Relaxed structures: BaAuZnGa2

Films of BaAuZnGa2 with (100) faces were cut to different thicknesses. Each has the bulk's composition, and bare surfaces. The in-plane lattice was held at the bulk's, and all atoms relaxed.

BaAuZnGa2 (I-4m2), relaxed in PBEsol (Quantum ESPRESSO):
{"group": "I-4m2", "cell": {"a": 4.571, "c": 10.406}, "sites": [["Au", "2d", 0, 0.5, 0.75], ["Ba", "2a", 0, 0, 0], ["Ga", "4e", 0, 0, 0.3738], ["Zn", "2c", 0, 0.5, 0.25]]}

The (100) surface of BaAuZnGa2 (I-4m2), 4.6 Å film, relaxed in r2SCAN (VASP):
10
Lattice="10.5299 0 0 0 4.6224 0 0 0 15.2897" pbc="T T F"
Zn 8.071 0 6.363
Ba 5.158 2.311 6.358
Ga 9.266 2.311 6.424
Au 2.488 0 6.732
Ga 1.342 2.311 6.738
Ga 6.607 0 8.552
Au 7.753 2.311 8.558
Ga 4.001 0 8.866
Ba 10.423 0 8.932
Zn 2.806 2.311 8.927

The (100) surface of BaAuZnGa2 (I-4m2), 4.6 Å film, relaxed in PBEsol (Quantum ESPRESSO):
10
Lattice="10.4056 0 0 0 4.5709 0 0 0 15.2897" pbc="T T F"
Zn 7.943 0 6.4
Ba 5.099 2.285 6.414
Ga 9.15 2.285 6.371
Ga 1.334 2.285 6.664
Au 2.488 0 6.767
Au 7.691 2.285 8.523
Ga 6.537 0 8.625
Ga 3.947 0 8.918
Ba 10.302 0 8.876
Zn 2.741 2.285 8.89

The (100) surface of BaAuZnGa2 (I-4m2), 6.9 Å film, relaxed in r2SCAN (VASP):
15
Lattice="10.5299 0 0 0 4.6224 0 0 0 17.5795" pbc="T T F"
Zn 7.963 0 6.319
Ba 5.275 2.311 6.347
Ga 9.004 2.311 6.346
Ga 1.222 2.311 6.609
Au 2.538 0 6.92
Ga 4.294 0 8.79
Ga 6.806 0 8.79
Ba 10.405 0 8.79
Zn 2.824 2.311 8.79
Au 7.904 2.311 8.79
Au 2.538 0 10.659
Ga 1.222 2.311 10.97
Ba 5.275 2.311 11.232
Ga 9.004 2.311 11.234
Zn 7.963 0 11.261

The (100) surface of BaAuZnGa2 (I-4m2), 6.9 Å film, relaxed in PBEsol (Quantum ESPRESSO):
15
Lattice="10.4056 0 0 0 4.5709 0 0 0 17.5795" pbc="T T F"
Zn 7.835 0 6.359
Ba 5.216 2.285 6.374
Ga 8.909 2.285 6.356
Ga 1.203 2.285 6.616
Au 2.503 0 6.937
Ga 4.253 0 8.79
Ga 6.727 0 8.79
Ba 10.286 0 8.79
Zn 2.811 2.285 8.79
Au 7.835 2.285 8.79
Au 2.503 0 10.643
Ga 1.203 2.285 10.963
Zn 7.835 0 11.22
Ba 5.216 2.285 11.205
Ga 8.909 2.285 11.224

The (100) surface of BaAuZnGa2 (I-4m2), 9.2 Å film, relaxed in r2SCAN (VASP):
20
Lattice="10.5299 0 0 0 4.6224 0 0 0 19.8692" pbc="T T F"
Zn 7.961 0 6.365
Ba 5.214 2.311 6.365
Ga 8.971 2.311 6.438
Ga 1.349 2.311 6.462
Au 2.523 0 6.651
Ga 6.651 0 8.642
Ba 0.006 0 8.68
Ga 4.066 0 8.74
Zn 2.757 2.311 8.916
Au 7.886 2.311 8.942
Au 2.621 0 10.927
Zn 8.022 0 10.953
Ga 9.331 2.311 11.129
Ga 1.386 2.311 11.227
Ba 5.27 2.311 11.189
Au 7.788 2.311 13.218
Ga 3.706 0 13.431
Ga 6.614 0 13.407
Ba 10.479 0 13.505
Zn 2.696 2.311 13.504

The (100) surface of BaAuZnGa2 (I-4m2), 9.2 Å film, relaxed in PBEsol (Quantum ESPRESSO):
20
Lattice="10.4056 0 0 0 4.5709 0 0 0 19.8692" pbc="T T F"
Zn 7.85 0 6.436
Ba 5.155 2.285 6.42
Ga 1.323 2.285 6.472
Ga 8.908 2.285 6.466
Au 2.502 0 6.695
Ba 0.004 0 8.69
Ga 6.559 0 8.689
Ga 4.018 0 8.779
Zn 2.712 2.285 8.899
Au 7.793 2.285 8.916
Au 2.59 0 10.953
Zn 7.915 0 10.97
Ga 9.221 2.285 11.09
Ga 1.356 2.285 11.18
Ba 5.207 2.285 11.179
Au 7.705 2.285 13.175
Ga 3.705 0 13.403
Ga 6.526 0 13.397
Ba 10.358 0 13.449
Zn 2.648 2.285 13.433
